Relaxed structures: Co2PtAl3

Films of Co2PtAl3 were cut with (110) or (101) faces. Each has the bulk's composition, and bare surfaces. Indices refer to the conventional cell of the ordered crystal (P4/mmm). The in-plane lattice was held at the bulk's, and all atoms relaxed.

The (110) surface of Co2PtAl3 (P4/mmm), 7.9 Å film, spin-polarized, relaxed in r2SCAN:
24
Lattice="9.4151 0 0 0 3.9621 0 0 0 18.9324" pbc="T T F"
Al 1.678 0 6.345
Al 7.737 0 6.345
Al 4.708 0 6.492
Pt 0 1.981 6.456
Co 3.203 1.981 6.487
Co 6.212 1.981 6.487
Al 1.756 1.981 8.408
Al 7.659 1.981 8.408
Pt 0 0 8.5
Co 3.173 0 8.487
Co 6.242 0 8.487
Al 4.708 1.981 8.458
Pt 0 1.981 10.433
Co 3.173 1.981 10.445
Co 6.242 1.981 10.445
Al 1.756 0 10.525
Al 4.708 0 10.474
Al 7.659 0 10.525
Co 3.203 0 12.445
Co 6.212 0 12.445
Al 4.708 1.981 12.441
Pt 0 0 12.476
Al 1.678 1.981 12.587
Al 7.737 1.981 12.587

The (110) surface of Co2PtAl3 (P4/mmm), 7.9 Å film, spin-polarized, relaxed in PBEsol:
24
Lattice="9.4136 0 0 0 3.9561 0 0 0 18.9324" pbc="T T F"
Al 1.715 0 6.356
Al 7.699 0 6.356
Al 4.707 0 6.451
Pt 0 1.978 6.497
Co 3.223 1.978 6.552
Co 6.19 1.978 6.552
Al 1.762 1.978 8.432
Al 7.652 1.978 8.432
Pt 0 0 8.505
Co 3.201 0 8.497
Co 6.213 0 8.497
Al 4.707 1.978 8.475
Pt 0 1.978 10.428
Co 3.201 1.978 10.436
Co 6.213 1.978 10.436
Al 1.762 0 10.5
Al 4.707 0 10.458
Al 7.652 0 10.5
Pt 0 0 12.435
Co 3.223 0 12.381
Co 6.19 0 12.381
Al 4.707 1.978 12.482
Al 1.715 1.978 12.576
Al 7.699 1.978 12.576

The (101) surface of Co2PtAl3 (P4/mmm), 10.7 Å film, relaxed in r2SCAN:
24
Lattice="9.8231 0 0 0 2.8017 0 0 0 22.8919" pbc="T T F"
Co 5.946 0 6.667
Al 1.262 1.401 6.664
Pt 9.153 0 7.411
Al 4.18 1.401 7.357
Al 7.04 1.401 8.178
Co 2.346 0 8.293
Co 5.158 0 9.179
Al 0.52 1.401 9.285
Pt 8.191 0 10.101
Al 3.348 1.401 10.08
Al 6.099 1.401 10.932
Co 1.54 0 11.018
Co 4.305 0 11.874
Al 9.569 1.401 11.96
Pt 7.477 0 12.791
Al 2.497 1.401 12.812
Al 5.324 1.401 13.607
Co 0.686 0 13.713
Co 3.498 0 14.598
Al 8.628 1.401 14.714
Pt 6.515 0 15.48
Al 1.665 1.401 15.535
Co 9.722 0 16.225
Al 4.583 1.401 16.228

The (101) surface of Co2PtAl3 (P4/mmm), 10.7 Å film, relaxed in PBEsol:
24
Lattice="9.8204 0 0 0 2.7974 0 0 0 22.8919" pbc="T T F"
Co 5.951 0 6.68
Al 1.26 1.399 6.653
Al 4.166 1.399 7.349
Pt 9.142 0 7.42
Al 7.049 1.399 8.194
Co 2.343 0 8.293
Co 5.156 0 9.171
Al 0.525 1.399 9.283
Pt 8.215 0 10.116
Al 3.346 1.399 10.078
Al 6.095 1.399 10.917
Co 1.535 0 11.021
Co 4.309 0 11.871
Al 9.568 1.399 11.975
Pt 7.448 0 12.776
Al 2.497 1.399 12.814
Al 5.318 1.399 13.608
Co 0.687 0 13.721
Co 3.5 0 14.599
Al 8.614 1.399 14.697
Pt 6.522 0 15.472
Al 1.677 1.399 15.543
Co 9.712 0 16.212
Al 4.583 1.399 16.239
